Relaxed structures: Yb2O2S

One point defect at a time was put into Yb2O2S: O vacancy; Yb vacancy. The perfect cell has 30 atoms. Its lattice was held, and the atoms relaxed.

Yb2O2S (P-3m1), relaxed in r2SCAN:
{"group": "P-3m1", "cell": {"a": 3.723, "c": 6.538}, "sites": [["O", "2d", "1/3", "2/3", 0.6317], ["S", "1a", 0, 0, 0], ["Yb", "2d", "1/3", "2/3", 0.2839]]}

Yb2O2S (P-3m1), relaxed in PBEsol:
{"group": "P-3m1", "cell": {"a": 3.696, "c": 6.488}, "sites": [["O", "2d", "1/3", "2/3", 0.6325], ["S", "1a", 0, 0, 0], ["Yb", "2d", "1/3", "2/3", 0.2834]]}

A neutral O vacancy in Yb2O2S (P-3m1), 30-atom cell, relaxed in r2SCAN:
{"group": "P31m", "cell": {"a": 6.448, "c": 13.076}, "sites": [["O", "1a", 0, 0, 0.1846], ["O", "2b", "1/3", "2/3", 0.1857], ["O", "2b", "1/3", "2/3", 0.6851], ["O", "3c", 0, 0.6649, 0.3186], ["O", "3c", 0, 0.6952, 0.8048], ["S", "3c", 0, 0.3176, 0.5075], ["S", "3c", 0, 0.3423, 0.9988], ["Yb", "1a", 0, 0, 0.3569], ["Yb", "1a", 0, 0, 0.8788], ["Yb", "2b", "1/3", "2/3", 0.3583], ["Yb", "2b", "1/3", "2/3", 0.8548], ["Yb", "3c", 0, 0.6404, 0.636], ["Yb", "3c", 0, 0.6663, 0.1436]]}

A neutral O vacancy in Yb2O2S (P-3m1), 30-atom cell, relaxed in PBEsol:
{"group": "P31m", "cell": {"a": 6.401, "c": 12.976}, "sites": [["O", "1a", 0, 0, 0.1843], ["O", "2b", "1/3", "2/3", 0.1855], ["O", "2b", "1/3", "2/3", 0.6844], ["O", "3c", 0, 0.665, 0.3189], ["O", "3c", 0, 0.6945, 0.8052], ["S", "3c", 0, 0.3174, 0.5071], ["S", "3c", 0, 0.3431, 0.9991], ["Yb", "1a", 0, 0, 0.3574], ["Yb", "1a", 0, 0, 0.8792], ["Yb", "2b", "1/3", "2/3", 0.3591], ["Yb", "2b", "1/3", "2/3", 0.8546], ["Yb", "3c", 0, 0.6417, 0.6357], ["Yb", "3c", 0, 0.6663, 0.1435]]}

A neutral Yb vacancy in Yb2O2S (P-3m1), 30-atom cell, relaxed in r2SCAN:
{"group": "P31m", "cell": {"a": 6.448, "c": 13.076}, "sites": [["O", "1a", 0, 0, 0.1854], ["O", "1a", 0, 0, 0.6735], ["O", "2b", "1/3", "2/3", 0.1846], ["O", "2b", "1/3", "2/3", 0.6782], ["O", "3c", 0, 0.6251, 0.8119], ["O", "3c", 0, 0.6669, 0.316], ["S", "3c", 0, 0.3343, 0.0039], ["S", "3c", 0, 0.3351, 0.4991], ["Yb", "1a", 0, 0, 0.3588], ["Yb", "2b", "1/3", "2/3", 0.3581], ["Yb", "2b", "1/3", "2/3", 0.8604], ["Yb", "3c", 0, 0.6676, 0.1411], ["Yb", "3c", 0, 0.6699, 0.6483]]}

A neutral Yb vacancy in Yb2O2S (P-3m1), 30-atom cell, relaxed in PBEsol:
{"group": "P31m", "cell": {"a": 6.401, "c": 12.976}, "sites": [["O", "1a", 0, 0, 0.1846], ["O", "1a", 0, 0, 0.6727], ["O", "2b", "1/3", "2/3", 0.1841], ["O", "2b", "1/3", "2/3", 0.6789], ["O", "3c", 0, 0.6305, 0.8131], ["O", "3c", 0, 0.6669, 0.3164], ["S", "3c", 0, 0.3345, 0.0032], ["S", "3c", 0, 0.335, 0.4994], ["Yb", "1a", 0, 0, 0.3591], ["Yb", "2b", "1/3", "2/3", 0.3584], ["Yb", "2b", "1/3", "2/3", 0.86], ["Yb", "3c", 0, 0.6673, 0.1407], ["Yb", "3c", 0, 0.6697, 0.648]]}
